Relaxed structures: Sr3InO

In Sr3InO, every In atom was replaced by Al, Ga, Y or Pb. Each began in the structure of Sr3InO, and the atoms and the lattice relaxed within its symmetry.

Sr3InO (Pm-3m), relaxed in optB88-vdW (VASP):
{"group": "Pm-3m", "cell": {"a": 5.186}, "sites": [["In", "1a", 0, 0, 0], ["O", "1b", 0.5, 0.5, 0.5], ["Sr", "3c", 0, 0.5, 0.5]]}

Sr3InO (Pm-3m), relaxed in TM (VASP):
{"group": "Pm-3m", "cell": {"a": 5.185}, "sites": [["In", "1a", 0, 0, 0], ["O", "1b", 0.5, 0.5, 0.5], ["Sr", "3c", 0, 0.5, 0.5]]}

Sr3AlO (Pm-3m), relaxed in optB88-vdW (VASP):
{"group": "Pm-3m", "cell": {"a": 5.153}, "sites": [["Al", "1a", 0, 0, 0], ["O", "1b", 0.5, 0.5, 0.5], ["Sr", "3c", 0, 0.5, 0.5]]}

Sr3GaO (Pm-3m), unstable to distortion according to a learned potential, relaxed in TM (VASP):
{"group": "Pm-3m", "cell": {"a": 5.105}, "sites": [["Ga", "1a", 0, 0, 0], ["O", "1b", 0.5, 0.5, 0.5], ["Sr", "3c", 0, 0.5, 0.5]]}

Sr3YO (Pm-3m), unstable to distortion according to a learned potential, relaxed in PBEsol (our DFT code):
{"group": "Pm-3m", "cell": {"a": 5.336}, "sites": [["O", "1b", 0.5, 0.5, 0.5], ["Sr", "3c", 0, 0.5, 0.5], ["Y", "1a", 0, 0, 0]]}

Sr3YO (Pm-3m), unstable to distortion according to a learned potential, relaxed in optB88-vdW (VASP):
{"group": "Pm-3m", "cell": {"a": 5.376}, "sites": [["O", "1b", 0.5, 0.5, 0.5], ["Sr", "3c", 0, 0.5, 0.5], ["Y", "1a", 0, 0, 0]]}

Sr3YO (Pm-3m), unstable to distortion according to a learned potential, relaxed in TM (VASP):
{"group": "Pm-3m", "cell": {"a": 5.406}, "sites": [["O", "1b", 0.5, 0.5, 0.5], ["Sr", "3c", 0, 0.5, 0.5], ["Y", "1a", 0, 0, 0]]}

Sr3YO (Pm-3m), unstable to distortion according to a learned potential, relaxed in HSE06 (our DFT code):
{"group": "Pm-3m", "cell": {"a": 5.47}, "sites": [["O", "1b", 0.5, 0.5, 0.5], ["Sr", "3c", 0, 0.5, 0.5], ["Y", "1a", 0, 0, 0]]}

Sr3YO (Pm-3m), unstable to distortion according to a learned potential, relaxed in LDA (SIESTA):
{"group": "Pm-3m", "cell": {"a": 5.232}, "sites": [["O", "1b", 0.5, 0.5, 0.5], ["Sr", "3c", 0, 0.5, 0.5], ["Y", "1a", 0, 0, 0]]}

Sr3PbO (Pm-3m), relaxed in optB88-vdW (VASP):
{"group": "Pm-3m", "cell": {"a": 5.168}, "sites": [["O", "1b", 0.5, 0.5, 0.5], ["Pb", "1a", 0, 0, 0], ["Sr", "3c", 0, 0.5, 0.5]]}

Sr3PbO (Pm-3m), relaxed in TM (VASP):
{"group": "Pm-3m", "cell": {"a": 5.158}, "sites": [["O", "1b", 0.5, 0.5, 0.5], ["Pb", "1a", 0, 0, 0], ["Sr", "3c", 0, 0.5, 0.5]]}

Sr3PbO (Pm-3m), relaxed in HSE06 (our DFT code):
{"group": "Pm-3m", "cell": {"a": 5.169}, "sites": [["O", "1b", 0.5, 0.5, 0.5], ["Pb", "1a", 0, 0, 0], ["Sr", "3c", 0, 0.5, 0.5]]}

Sr3PbO (Pm-3m), relaxed in LDA (SIESTA):
{"group": "Pm-3m", "cell": {"a": 5.054}, "sites": [["O", "1b", 0.5, 0.5, 0.5], ["Pb", "1a", 0, 0, 0], ["Sr", "3c", 0, 0.5, 0.5]]}

Sr3AlO (Pm-3m), held on the lattice of Sr3InO, relaxed in PBEsol (our DFT code):
{"group": "Pm-3m", "cell": {"a": 5.144}, "sites": [["Al", "1a", 0, 0, 0], ["O", "1b", 0.5, 0.5, 0.5], ["Sr", "3c", 0, 0.5, 0.5]]}

Sr3AlO (Pm-3m), held on the lattice of Sr3InO, relaxed in optB88-vdW (VASP):
{"group": "Pm-3m", "cell": {"a": 5.187}, "sites": [["Al", "1a", 0, 0, 0], ["O", "1b", 0.5, 0.5, 0.5], ["Sr", "3c", 0, 0.5, 0.5]]}

Sr3AlO (Pm-3m), held on the lattice of Sr3InO, relaxed in TM (VASP):
{"group": "Pm-3m", "cell": {"a": 5.185}, "sites": [["Al", "1a", 0, 0, 0], ["O", "1b", 0.5, 0.5, 0.5], ["Sr", "3c", 0, 0.5, 0.5]]}

Sr3AlO (Pm-3m), held on the lattice of Sr3InO, relaxed in HSE06 (our DFT code):
{"group": "Pm-3m", "cell": {"a": 5.213}, "sites": [["Al", "1a", 0, 0, 0], ["O", "1b", 0.5, 0.5, 0.5], ["Sr", "3c", 0, 0.5, 0.5]]}
